Relaxed structures from a DFT study of Pb on Ti's site in TiO2 (P42/mnm)

They can include metastable forms and reference structures, such as a clean host or a free molecule. Learned potentials proposed many of the starting structures, and made any amorphous part.

A periodic cell (O128PbTi63, charge +2), relaxed in r2SCAN:
192
Lattice="-9.1927 -9.1927 0 9.1927 -9.1927 0 0 -9.1927 11.8124" pbc="T T T"
O 1.44 -16.874 0.032
Ti -0.002 -13.822 0.014
O -3.217 -12.383 0.018
O 1.382 -12.398 0
O -1.397 -10.593 0.013
Ti -0.009 -9.17 0.018
O -3.208 -7.762 0.007
O 1.387 -7.771 0.002
O -1.406 -5.956 0.005
O 3.195 -5.974 0.007
O 1.38 -3.141 0.004
O -1.339 -15.321 0.076
Ti 6.777 -11.522 1.357
O 5.409 -10.113 1.447
Ti -2.481 -16.042 1.513
Ti 2.407 -15.996 1.477
O -3.711 -14.686 1.478
O 0.942 -14.651 1.49
O -5.48 -12.893 1.482
O -0.927 -12.92 1.474
O 3.71 -12.859 1.483
Ti -6.83 -11.507 1.484
Ti -2.295 -11.487 1.495
Ti 2.266 -11.504 1.47
O -3.693 -10.079 1.473
O 0.891 -10.079 1.476
O -5.494 -8.268 1.486
O -0.911 -8.276 1.476
O 3.674 -8.269 1.473
Ti -2.298 -6.859 1.486
Ti 2.269 -6.867 1.478
O 0.884 -5.454 1.468
O -3.684 -5.447 1.484
O -0.909 -3.61 1.495
O -8.155 -10.097 1.659
O -1.199 -17.874 1.776
O 7.747 -9.956 2.463
O 1.412 -16.905 2.936
O -1.376 -15.261 2.92
O -3.214 -12.384 2.949
O -1.396 -10.591 2.948
O 3.173 -10.583 2.949
Ti -0.008 -9.175 2.934
Ti 4.545 -9.201 2.947
O 1.38 -7.77 2.945
Ti -0.009 -4.537 2.949
O -3.272 -16.962 3.001
O 3.239 -15.141 2.985
Ti -4.608 -13.785 2.993
Ti -0.013 -13.814 2.952
Ti 4.621 -13.741 2.955
O -7.757 -12.404 2.97
O 1.384 -12.389 2.954
O 6.067 -12.291 2.965
O -5.95 -10.608 2.993
Ti -4.581 -9.182 2.956
O -3.203 -7.762 2.952
O -1.399 -5.959 2.951
O 3.191 -5.978 2.954
Ti 0.266 -18.341 3.156
O 3.683 -17.473 4.421
Ti -2.271 -16.111 4.448
O -3.676 -14.678 4.428
O 0.902 -14.69 4.432
O 5.513 -14.638 4.429
O -5.484 -12.908 4.448
O -0.919 -12.904 4.418
O 3.718 -12.857 4.43
O 8.291 -12.789 4.412
Ti -6.839 -11.539 4.448
Ti -2.304 -11.49 4.412
Ti 2.286 -11.49 4.423
O -3.683 -10.071 4.432
O 0.899 -10.077 4.407
O 5.503 -10.089 4.419
O -0.908 -8.277 4.41
O 3.665 -8.298 4.434
Ti -2.297 -6.861 4.428
Ti 2.277 -6.876 4.416
O 0.876 -5.472 4.43
O 0.899 -19.345 4.52
O -0.855 -17.48 4.483
Ti 2.312 -16.059 4.47
Ti 6.754 -11.571 4.616
Ti 0.002 -9.185 5.845
Ti -0.004 -22.956 5.907
O -1.434 -19.772 5.916
Ti 4.595 -18.367 5.902
O -3.196 -16.987 5.906
O 1.4 -16.988 5.907
O 5.981 -16.956 5.892
O -5.996 -15.182 5.895
O -1.405 -15.185 5.915
O 3.189 -15.18 5.919
O 7.783 -15.151 5.899
Ti -4.57 -13.819 5.931
Ti -0.01 -13.781 5.906
Ti 4.529 -13.829 5.906
O -7.78 -12.399 5.92
O -3.207 -12.389 5.89
O 1.399 -12.394 5.891
O -5.987 -10.589 5.914
O -1.396 -10.59 5.88
O 3.206 -10.593 5.897
Ti 4.582 -9.177 5.905
O 1.386 -7.776 5.895
Ti -0.061 -18.383 6.015
O 5.966 -12.398 5.974
Ti -6.903 -16.068 7.35
Ti -2.306 -11.482 7.325
O 0.905 -10.089 7.33
O -0.911 -8.278 7.327
O -0.906 -22.05 7.388
Ti 2.306 -20.679 7.388
O -3.686 -19.265 7.386
O 0.89 -19.28 7.415
O -5.503 -17.475 7.379
O -0.915 -17.484 7.422
O 3.678 -17.476 7.375
Ti -2.318 -16.07 7.402
Ti 2.256 -16.117 7.413
Ti 6.882 -16.069 7.381
O -8.307 -14.673 7.375
O -3.703 -14.695 7.392
O 0.891 -14.698 7.373
O 5.488 -14.683 7.371
O -5.498 -12.892 7.374
O -0.899 -12.879 7.374
O 3.701 -12.897 7.378
Ti 2.313 -11.496 7.371
O -3.698 -10.074 7.369
Ti -2.274 -20.632 7.499
Ti -0.004 -9.173 8.73
Ti 4.598 -18.365 8.85
O -7.8 -16.967 8.842
O 5.976 -16.966 8.845
O -6.001 -15.173 8.845
O 7.775 -15.167 8.848
Ti 4.61 -13.813 8.843
O -3.22 -12.394 8.804
O 1.426 -12.418 8.831
O -1.415 -10.583 8.817
O 3.235 -10.611 8.831
Ti -0.024 -22.975 8.861
O -3.203 -21.572 8.874
O 1.382 -21.575 8.864
O -1.392 -19.774 8.908
O 3.187 -19.779 8.862
Ti -4.604 -18.382 8.859
Ti 0.019 -18.372 8.921
O -3.205 -16.972 8.871
O 1.382 -16.971 8.88
O -1.397 -15.183 8.859
O 3.195 -15.181 8.857
Ti -4.624 -13.77 8.868
Ti 0.007 -13.777 8.852
O 0.969 -10.147 10.13
O 8.254 -17.457 10.195
Ti -2.324 -11.481 10.221
O 0.897 -23.874 10.327
O 3.686 -22.072 10.333
Ti 2.284 -20.686 10.325
O -3.695 -19.272 10.347
O 5.465 -19.283 10.317
O -5.509 -17.477 10.333
O 3.676 -17.466 10.324
Ti -6.901 -16.076 10.284
Ti -2.306 -16.063 10.342
O -3.699 -14.666 10.331
O -0.915 -12.881 10.307
O 3.702 -12.899 10.326
Ti 2.31 -11.494 10.317
O -0.931 -22.109 10.366
Ti -2.311 -20.696 10.395
O 0.893 -19.273 10.354
O -0.908 -17.472 10.353
Ti 6.908 -16.099 10.354
Ti 2.304 -16.049 10.355
O 0.901 -14.657 10.353
O 5.509 -14.675 10.351
O -1.481 -10.665 11.733
Ti 4.58 -22.984 11.806
O -5.998 -19.768 11.802
O 3.162 -19.776 11.805
Ti -4.586 -18.367 11.808
Ti 4.535 -18.389 11.797
O 5.988 -17.007 11.811
O -5.969 -15.157 11.791
Ti 4.566 -13.759 11.773
Ti -0.018 -13.746 11.806
O -3.233 -12.386 11.763
Pb 0.063 -9.254 11.804

A periodic cell (O128PbTi63, charge -2), relaxed in r2SCAN:
192
Lattice="-9.1927 -9.1927 0 9.1927 -9.1927 0 0 -9.1927 11.8124" pbc="T T T"
O -1.358 -15.242 -0.001
O 3.25 -15.129 -0.001
Ti 0.008 -13.794 0.001
O -3.201 -12.392 0
O 1.402 -12.4 0.001
O 7.62 -10.75 0
O -1.399 -10.593 0
O 3.205 -10.598 0
O -6.049 -10.548 0
Ti -0.001 -9.193 0
Ti 4.6 -9.214 0
O -3.207 -7.788 -0.001
O 1.398 -7.793 -0.001
O 6.048 -7.839 0
O -7.626 -7.636 0
O 3.199 -5.993 0
Ti -4.598 -4.597 0
Ti 4.596 -4.597 0
O -3.252 -3.259 -0.001
O 1.356 -3.143 0
Ti -2.293 -16.092 1.491
Ti 2.338 -16.042 1.486
O -3.7 -14.683 1.476
O 0.905 -14.677 1.495
O -5.492 -12.896 1.477
O -0.906 -12.896 1.462
O 3.692 -12.885 1.493
Ti -6.89 -11.489 1.497
Ti -2.3 -11.491 1.475
Ti 2.306 -11.5 1.486
Ti 6.853 -11.534 1.491
O -3.702 -10.097 1.461
O 0.902 -10.094 1.464
O 5.477 -10.102 1.497
O -5.482 -8.285 1.497
O -0.903 -8.291 1.465
O 3.701 -8.288 1.46
Ti -2.305 -6.885 1.48
Ti 2.299 -6.894 1.474
O -3.695 -5.501 1.492
O 0.905 -5.49 1.461
O -0.906 -3.708 1.493
O -0.996 -17.387 1.825
O -8.194 -10.191 1.826
O -3.199 -12.39 2.95
O 1.394 -12.389 2.948
O -1.4 -10.594 2.938
O 3.194 -10.588 2.95
Ti 0.002 -9.193 2.935
O -3.196 -7.798 2.947
O 1.399 -7.792 2.938
O -1.396 -5.995 2.947
O 3.198 -5.995 2.95
O 1.419 -16.965 2.972
O -3.268 -16.944 2.996
O 3.218 -15.166 2.998
O -1.441 -15.118 2.996
Ti -4.593 -13.794 2.953
Ti -0.018 -13.794 2.962
Ti 4.596 -13.789 2.962
O -7.75 -12.459 2.997
O 5.974 -12.412 2.999
O -5.924 -10.636 2.996
O 7.773 -10.611 2.971
Ti -4.605 -9.217 2.956
Ti 4.608 -9.162 2.959
Ti 0.016 -4.589 2.955
Ti 0.011 -18.381 3.052
O 3.693 -17.495 4.43
Ti 2.297 -16.094 4.434
O -3.704 -14.682 4.439
O 0.891 -14.691 4.431
O 5.498 -14.692 4.435
O -5.488 -12.898 4.44
O -0.89 -12.869 4.438
O 3.692 -12.886 4.435
O 8.302 -12.886 4.43
Ti -2.301 -11.492 4.432
Ti 2.31 -11.49 4.418
Ti 6.902 -11.479 4.428
O -3.677 -10.082 4.438
O 0.903 -10.097 4.393
O 5.497 -10.083 4.43
O -0.905 -8.289 4.391
O 3.675 -8.303 4.438
Ti -2.312 -6.892 4.413
Ti 2.298 -6.891 4.433
O 0.889 -5.515 4.437
O 0.918 -19.304 4.536
O -0.918 -17.469 4.537
Ti -2.292 -16.08 4.45
Ti -6.89 -11.505 4.455
O -1.4 -19.787 5.921
O -3.215 -16.975 5.919
O 1.401 -16.985 5.92
O 5.976 -16.975 5.889
O -5.996 -15.188 5.895
O -1.41 -15.171 5.92
O 3.197 -15.187 5.917
O 7.781 -15.17 5.89
Ti -4.596 -13.793 5.902
Ti 0 -13.789 5.905
Ti 4.596 -13.784 5.909
O -7.783 -12.408 5.922
O -3.199 -12.391 5.894
O 1.408 -12.408 5.891
O 5.994 -12.391 5.916
O -5.978 -10.603 5.922
O -1.402 -10.593 5.891
O 3.214 -10.603 5.893
Ti -4.595 -9.191 5.906
Ti -0.003 -9.19 5.86
Ti 4.595 -9.193 5.905
O 1.398 -7.792 5.89
Ti -0.001 -4.596 5.905
Ti 0.001 -18.388 5.951
O 0.916 -10.11 7.274
O -0.919 -8.275 7.275
O -0.891 -22.062 7.374
Ti -2.299 -20.688 7.379
Ti 2.31 -20.686 7.399
O -3.677 -19.275 7.373
O 0.903 -19.29 7.42
O -5.499 -17.496 7.381
O -0.905 -17.482 7.419
O 3.675 -17.497 7.374
Ti -6.904 -16.1 7.383
Ti -2.311 -16.089 7.396
Ti 2.299 -16.088 7.381
Ti 6.89 -16.071 7.362
O -8.303 -14.692 7.381
O -3.694 -14.693 7.377
O 0.888 -14.71 7.373
O 5.487 -14.681 7.371
O -5.5 -12.887 7.377
O -0.893 -12.887 7.38
O 3.702 -12.897 7.372
Ti -2.297 -11.482 7.38
Ti 2.29 -11.499 7.364
O -3.695 -10.083 7.381
O -7.775 -16.968 8.839
O 5.922 -16.944 8.815
O -5.977 -15.166 8.813
O 7.749 -15.12 8.814
Ti -4.598 -13.79 8.85
Ti 0.016 -13.783 8.847
O 1.44 -12.462 8.814
O -3.221 -12.413 8.813
O -1.421 -10.613 8.84
O 3.268 -10.636 8.814
Ti -0.012 -9.197 8.76
Ti -0.017 -22.99 8.854
O -3.2 -21.583 8.862
O 1.394 -21.583 8.865
O -1.401 -19.787 8.873
O 3.194 -19.781 8.865
Ti -4.61 -18.418 8.852
Ti -0.004 -18.386 8.877
Ti 4.604 -18.361 8.855
O -3.195 -16.991 8.862
O 1.398 -16.985 8.873
O -1.396 -15.19 8.863
O 3.197 -15.188 8.862
Ti 4.591 -13.785 8.859
O 8.194 -17.387 9.987
O 0.998 -10.193 9.983
O 0.904 -23.87 10.318
O 3.692 -22.078 10.319
Ti -2.301 -20.685 10.338
Ti 2.303 -20.694 10.333
O 0.901 -19.288 10.347
O 5.479 -19.294 10.314
O -5.481 -17.478 10.314
O -0.904 -17.484 10.348
Ti -2.308 -16.079 10.326
Ti 2.299 -16.087 10.338
Ti 6.889 -16.092 10.319
Ti -6.855 -16.045 10.323
O -3.695 -14.694 10.319
O 0.904 -14.682 10.349
O 5.49 -14.683 10.335
O -0.907 -12.902 10.316
O 3.699 -12.896 10.335
Ti -2.344 -11.54 10.327
Ti 2.293 -11.488 10.326
O -0.907 -22.089 10.35
O -3.703 -19.29 10.351
O 3.701 -17.482 10.351
Ti -4.601 -18.364 11.811
O -1.404 -15.178 11.811
Ti -0.01 -13.786 11.81
Pb 0 -9.196 11.81

A periodic cell (O128PbTi63, charge -1, atomic moments summing to 0.9 μB), relaxed in r2SCAN:
192
Lattice="-9.1927 -9.1927 0 9.1927 -9.1927 0 0 -9.1927 11.8124" pbc="T T T"
O -1.373 -15.223 -0.001
Ti 0.003 -13.797 0.001
O -3.201 -12.392 0
O 1.401 -12.397 0.001
O 7.681 -10.702 0
O -6.03 -10.564 0.001
O -1.4 -10.592 0
O 3.202 -10.595 0
Ti -4.602 -9.184 -0.001
Ti -0.001 -9.193 0
Ti 4.6 -9.202 0.001
O -3.204 -7.791 -0.001
O 1.398 -7.794 0
O 6.028 -7.822 -0.001
O -7.683 -7.684 0
O -5.96 -5.958 0
O 3.199 -5.994 0
Ti -4.597 -4.596 0
Ti -0.005 -4.589 -0.001
Ti 4.596 -4.597 0
O -3.234 -3.235 0
O 1.372 -3.163 0
Pb 0 -0.001 0
Ti -2.299 -16.085 1.488
Ti 2.338 -16.048 1.492
O -3.702 -14.684 1.477
O 0.906 -14.68 1.49
O -5.491 -12.895 1.478
O -0.904 -12.894 1.467
O 3.695 -12.887 1.488
Ti -6.885 -11.492 1.492
Ti -2.3 -11.491 1.474
Ti 2.304 -11.497 1.48
Ti 6.863 -11.525 1.498
O -3.701 -10.096 1.467
O 0.902 -10.094 1.467
O 5.485 -10.1 1.489
O -5.486 -8.286 1.49
O -0.902 -8.291 1.468
O 3.7 -8.29 1.467
Ti -2.302 -6.887 1.476
Ti 2.299 -6.894 1.474
O -3.695 -5.498 1.487
O 0.903 -5.492 1.467
O -0.906 -3.707 1.489
O -0.969 -17.418 1.713
O -8.225 -10.163 1.712
O -1.4 -10.592 2.943
Ti 0.001 -9.192 2.934
O -3.197 -7.797 2.949
O 1.4 -7.793 2.943
O -1.396 -5.996 2.949
O -3.241 -16.959 2.982
O 1.413 -16.974 2.968
O 3.213 -15.173 2.985
O -1.427 -15.145 2.981
Ti -4.594 -13.791 2.952
Ti -0.011 -13.791 2.957
Ti 4.597 -13.788 2.958
O -7.766 -12.433 2.983
O -3.2 -12.392 2.95
O 1.395 -12.389 2.95
O 5.981 -12.405 2.986
O -5.952 -10.619 2.983
O 3.196 -10.589 2.951
O 7.78 -10.605 2.967
Ti -4.597 -9.202 2.956
Ti 4.599 -9.182 2.957
O 3.199 -5.994 2.95
Ti 0.013 -4.593 2.956
Ti 0.012 -18.379 3.055
O 3.694 -17.492 4.431
Ti -2.308 -16.078 4.439
Ti 2.294 -16.093 4.439
O -3.702 -14.684 4.438
O 0.894 -14.691 4.431
O 5.497 -14.691 4.432
O -5.491 -12.895 4.438
O -0.894 -12.877 4.435
O 3.694 -12.887 4.433
O 8.299 -12.887 4.431
Ti -6.883 -11.504 4.444
Ti -2.301 -11.493 4.428
Ti 2.303 -11.496 4.424
Ti 6.905 -11.481 4.435
O -3.685 -10.087 4.434
O 0.902 -10.095 4.403
O 5.498 -10.087 4.431
O -0.903 -8.29 4.402
O 3.683 -8.3 4.435
Ti -2.303 -6.89 4.42
Ti 2.301 -6.892 4.429
O 0.893 -5.509 4.435
O 0.911 -19.298 4.503
O -0.912 -17.475 4.503
O -1.399 -19.785 5.92
O -3.21 -16.979 5.916
O 1.399 -16.987 5.919
O 5.983 -16.98 5.893
O -5.996 -15.187 5.899
O -1.406 -15.177 5.917
O 3.198 -15.187 5.914
O 7.786 -15.176 5.894
Ti -4.599 -13.791 5.909
Ti -0.001 -13.789 5.906
Ti 4.598 -13.787 5.904
O -7.787 -12.402 5.918
O -3.199 -12.391 5.898
O 1.405 -12.402 5.895
O 5.994 -12.391 5.913
O -5.984 -10.599 5.919
O -1.4 -10.592 5.893
O 3.208 -10.599 5.896
Ti -4.597 -9.193 5.906
Ti 0.001 -9.193 5.862
Ti 4.596 -9.193 5.906
O 1.397 -7.794 5.892
Ti -0.001 -4.597 5.906
Ti -0.002 -18.386 5.95
O 0.91 -10.104 7.31
O -0.913 -8.281 7.309
O -0.894 -22.069 7.378
Ti -2.302 -20.687 7.383
Ti 2.302 -20.689 7.392
O -3.685 -19.279 7.378
O 0.902 -19.288 7.41
O -5.499 -17.491 7.381
O -0.903 -17.483 7.409
O 3.684 -17.492 7.378
Ti -6.906 -16.098 7.377
Ti -2.304 -16.083 7.388
Ti 2.3 -16.086 7.385
Ti 6.881 -16.075 7.368
O -8.3 -14.691 7.381
O -3.696 -14.691 7.38
O 0.893 -14.702 7.378
O 5.489 -14.684 7.374
O -5.499 -12.888 7.38
O -0.895 -12.887 7.381
O 3.701 -12.895 7.374
Ti -2.294 -11.485 7.374
Ti 2.307 -11.501 7.373
O -3.695 -10.087 7.381
O -7.782 -16.974 8.845
O 5.951 -16.959 8.829
O -5.983 -15.173 8.826
O 7.764 -15.146 8.829
O -3.214 -12.406 8.827
O 1.426 -12.434 8.831
O -1.414 -10.605 8.844
O 3.239 -10.62 8.83
Ti -0.012 -9.199 8.757
Ti -0.014 -22.986 8.856
O -3.2 -21.584 8.862
O 1.395 -21.583 8.863
O -1.401 -19.786 8.87
O 3.196 -19.782 8.863
Ti -4.601 -18.396 8.856
Ti -0.003 -18.386 8.878
Ti 4.596 -18.377 8.856
O -3.197 -16.99 8.861
O 1.398 -16.986 8.869
O -1.397 -15.189 8.862
O 3.198 -15.187 8.862
Ti -4.599 -13.791 8.854
Ti 0.009 -13.788 8.855
Ti 4.593 -13.787 8.86
O 8.224 -17.416 10.1
O 0.967 -10.161 10.099
O 0.904 -23.872 10.323
O -0.905 -22.086 10.346
O 3.694 -22.08 10.325
Ti -2.3 -20.684 10.338
Ti 2.301 -20.692 10.336
O -3.702 -19.289 10.345
O 0.9 -19.288 10.344
O 5.485 -19.293 10.323
O -5.487 -17.478 10.323
O -0.903 -17.484 10.345
O 3.7 -17.483 10.345
Ti -6.864 -16.053 10.315
Ti -2.305 -16.081 10.332
Ti 2.298 -16.087 10.338
Ti 6.884 -16.087 10.32
O -3.696 -14.692 10.325
O 0.903 -14.685 10.345
O 5.489 -14.684 10.334
O -0.907 -12.899 10.322
O 3.701 -12.894 10.335
Ti -2.339 -11.531 10.32
Ti 2.298 -11.495 10.324
O -1.403 -15.182 11.811

A periodic cell (O128PbTi63, charge +1, atomic moments summing to 0.9 μB), relaxed in r2SCAN:
192
Lattice="-9.1927 -9.1927 0 9.1927 -9.1927 0 0 -9.1927 11.8124" pbc="T T T"
O -1.357 -15.3 0.044
Ti -0.006 -13.825 0
O -3.225 -12.376 0.002
O -1.394 -10.603 0.007
Ti -0.006 -9.184 0.024
O 6.056 -7.854 0.026
O -3.202 -7.786 0.001
O -7.671 -7.701 0.009
O 3.19 -5.971 0.004
O 1.37 -3.16 0.004
Pb -0.21 -18.216 0.102
Ti 6.76 -11.638 1.375
Ti -2.536 -15.958 1.498
Ti 2.398 -16.022 1.452
O 0.942 -14.672 1.471
O -3.727 -14.638 1.451
O -5.503 -12.879 1.49
O -0.93 -12.938 1.471
O 3.707 -12.88 1.479
Ti -6.892 -11.467 1.469
Ti -2.3 -11.498 1.482
Ti 2.279 -11.515 1.468
O -3.693 -10.092 1.468
O 0.899 -10.093 1.472
O 5.449 -10.144 1.479
O -5.481 -8.281 1.488
O -0.905 -8.291 1.476
O 3.697 -8.286 1.451
Ti -2.296 -6.881 1.478
Ti 2.291 -6.885 1.472
O -3.684 -5.478 1.478
O 0.902 -5.479 1.467
O -0.932 -3.708 1.48
O -8.161 -10.093 1.656
O -1.374 -18.305 2.179
O 7.813 -10.459 2.776
O 1.403 -16.925 2.934
O -1.349 -15.314 2.888
Ti 0.003 -13.822 2.941
O -3.218 -12.383 2.944
O 1.384 -12.404 2.945
O -1.392 -10.606 2.94
O 3.174 -10.589 2.945
Ti -0.001 -9.194 2.948
Ti 4.548 -9.198 2.941
O -3.199 -7.782 2.948
O 1.392 -7.787 2.937
O 3.202 -5.991 2.948
Ti 0.003 -4.561 2.945
O -3.308 -16.915 2.984
O 3.234 -15.166 2.985
Ti -4.628 -13.766 3.002
Ti 4.604 -13.772 2.957
O -7.77 -12.41 2.973
O 6.026 -12.378 2.986
O -5.949 -10.615 3
Ti -4.587 -9.2 2.955
O -1.397 -5.984 2.95
Ti 0.311 -18.391 3.151
O 3.684 -17.488 4.424
Ti -2.237 -16.156 4.432
O -3.665 -14.671 4.415
O 0.904 -14.702 4.424
O 5.499 -14.669 4.434
O -0.922 -12.928 4.4
O 3.699 -12.875 4.423
O 8.304 -12.809 4.403
Ti -6.841 -11.548 4.446
Ti -2.299 -11.494 4.414
Ti 2.287 -11.495 4.423
O -3.675 -10.08 4.434
O 0.899 -10.088 4.406
O 5.51 -10.075 4.402
O -0.908 -8.29 4.406
O 3.663 -8.31 4.433
Ti -2.298 -6.877 4.414
Ti 2.276 -6.89 4.415
O 0.881 -5.491 4.427
O -0.84 -17.491 4.525
Ti 2.33 -16.05 4.47
O -5.486 -12.918 4.454
Ti 6.817 -11.505 4.533
O 0.938 -19.352 4.572
Ti -0.005 -22.96 5.897
O -1.413 -19.771 5.924
Ti 4.596 -18.38 5.903
O -3.189 -17.002 5.897
O 1.415 -16.988 5.914
O 5.977 -16.966 5.892
O -5.988 -15.192 5.885
O -1.404 -15.195 5.903
O 3.198 -15.178 5.916
O 7.781 -15.157 5.888
Ti -4.538 -13.852 5.923
Ti -0.014 -13.789 5.899
Ti 4.566 -13.803 5.9
O -7.771 -12.418 5.927
O -3.203 -12.398 5.887
O 1.389 -12.397 5.888
O 5.983 -12.369 5.907
O -5.967 -10.611 5.92
O -1.392 -10.606 5.878
O 3.205 -10.601 5.889
Ti -0.004 -9.186 5.874
Ti 4.583 -9.182 5.903
O 1.39 -7.782 5.89
Ti -0.018 -18.384 6.02
Ti -2.311 -11.494 7.337
O 0.901 -10.091 7.321
O -0.919 -8.28 7.32
O -0.902 -22.058 7.373
Ti -2.279 -20.652 7.448
Ti 2.327 -20.699 7.388
O -3.697 -19.286 7.378
O 0.913 -19.294 7.432
O -5.492 -17.479 7.367
O -0.895 -17.488 7.431
O 3.678 -17.494 7.373
Ti -6.894 -16.067 7.351
Ti -2.299 -16.091 7.394
Ti 2.276 -16.115 7.41
Ti 6.89 -16.084 7.358
O -8.312 -14.687 7.372
O -3.691 -14.713 7.387
O 0.899 -14.702 7.368
O 5.489 -14.662 7.358
O -5.486 -12.903 7.37
O -0.903 -12.901 7.366
O 3.693 -12.882 7.374
Ti 2.297 -11.49 7.37
O -3.684 -10.077 7.377
O -7.78 -16.986 8.828
O 5.927 -16.93 8.823
O -5.995 -15.176 8.827
O 7.743 -15.129 8.831
Ti 0.013 -13.794 8.843
Ti 4.598 -13.793 8.832
O -3.213 -12.408 8.808
O 1.392 -12.39 8.835
O -1.395 -10.617 8.815
O 3.191 -10.581 8.837
Ti 0.006 -9.186 8.789
Ti -0.014 -22.979 8.852
O -3.199 -21.58 8.864
O 1.392 -21.59 8.864
O -1.394 -19.784 8.884
O 3.203 -19.789 8.869
Ti -4.602 -18.392 8.853
Ti 0.024 -18.393 8.921
Ti 4.601 -18.371 8.855
O -3.193 -16.994 8.856
O 1.401 -16.985 8.881
O -1.393 -15.198 8.854
O 3.205 -15.189 8.856
Ti -4.616 -13.774 8.864
O 8.179 -17.399 10.05
Ti -2.281 -11.502 10.245
O 0.887 -10.088 10.241
O 0.887 -23.895 10.317
O 3.684 -22.091 10.325
Ti 2.295 -20.697 10.328
O -3.696 -19.286 10.336
O 5.5 -19.283 10.31
O -5.483 -17.476 10.322
O 3.704 -17.479 10.35
Ti -6.896 -16.097 10.284
Ti -2.306 -16.081 10.334
Ti 6.852 -16.036 10.31
O -3.699 -14.697 10.32
O 0.912 -14.68 10.336
O -0.908 -12.915 10.307
O 3.668 -12.867 10.298
Ti 2.21 -11.408 10.322
O -0.92 -22.105 10.358
Ti -2.305 -20.696 10.369
O 0.903 -19.289 10.358
O -0.901 -17.489 10.351
Ti 2.322 -16.079 10.352
O 5.471 -14.658 10.357
O -3.252 -12.435 11.738
O 1.388 -21.598 11.81
O -6.003 -19.769 11.797
O 3.193 -19.797 11.806
Ti -4.587 -18.381 11.805
Ti 4.592 -18.429 11.806
O 1.398 -16.979 11.811
O -5.961 -15.16 11.785
O -1.396 -15.183 11.807
Ti -4.613 -13.82 11.801
Ti 0.003 -13.79 11.797
Ti 4.485 -13.677 11.753
O -1.49 -10.754 11.783

A periodic cell (O52PbTi25, charge +2), relaxed in HSE06:
78
Lattice="9.1927 0 -2.9531 0 4.5963 -8.8593 4.5963 9.1927 0" pbc="T T T"
Ti 11.342 11.433 -10.439
Ti 6.643 6.961 -10.254
O 10.115 8.324 -10.304
O 8.284 10.035 -10.313
O 9.996 12.855 -10.347
O 7.999 5.068 -10.037
O 7.757 3.827 -9.359
Ti 4.526 4.557 -8.857
O 10.593 6.055 -8.875
O 7.792 7.712 -8.868
O 3.206 7.814 -8.856
O 5.965 10.628 -8.85
O 7.769 12.363 -8.859
Pb 4.641 13.678 -8.852
O 5.912 6.01 -8.795
O 1.433 6.081 -8.819
Ti 9.138 9.105 -8.847
Ti 4.544 9.282 -8.833
O 10.666 10.672 -8.843
Ti 9.46 4.616 -8.662
O 5.485 3.676 -7.386
O 3.685 5.456 -7.356
Ti 6.898 6.8 -7.354
Ti 2.427 6.927 -7.389
Ti 11.507 6.941 -7.377
O 5.477 8.327 -7.397
O 10.081 8.293 -7.378
O 8.304 10.05 -7.389
O 3.693 10.133 -7.358
O 12.894 10.146 -7.411
Ti 6.949 11.448 -7.36
O 8.313 5.473 -7.324
O 1.041 3.66 -7.203
Ti 11.313 11.341 -7.193
Ti 4.652 9.202 -5.958
O 3.239 3.134 -5.863
O 7.715 3.172 -5.898
Ti 4.627 4.525 -5.901
O 5.985 5.974 -5.906
O 10.572 5.974 -5.944
O 3.211 7.799 -5.889
O 7.757 7.752 -5.898
Ti 9.107 9.058 -5.884
O 6.032 10.557 -5.883
Ti 9.067 4.551 -5.802
O 10.524 10.554 -5.846
Ti 11.42 6.85 -4.516
O 12.839 10.114 -4.531
Ti 2.352 2.225 -4.416
O 5.489 3.697 -4.395
O 10.059 3.681 -4.404
O 8.247 5.426 -4.388
O 3.688 5.474 -4.441
Ti 6.826 6.853 -4.384
O 5.468 8.284 -4.442
O 10.044 8.266 -4.435
O 8.27 10.037 -4.418
Ti 6.918 2.28 -4.299
O 0.876 3.615 -4.348
Ti 4.583 9.242 -3.059
Ti 4.506 4.621 -2.999
O 5.992 5.953 -2.956
O 10.528 5.963 -2.967
O 7.788 7.729 -2.98
O 12.286 7.669 -3.016
O 3.159 7.785 -2.965
O 1.41 1.388 -2.926
O 5.973 1.378 -2.921
O 3.194 3.171 -2.942
Ti 9.174 4.513 -2.88
Ti 9.133 9.145 -2.934
O 7.819 3.058 -2.844
O 5.55 8.221 -1.66
O 3.677 0.873 -1.465
Ti 2.273 2.313 -1.482
O 5.462 3.713 -1.454
O 3.671 5.476 -1.491
Ti 6.874 6.858 -1.479
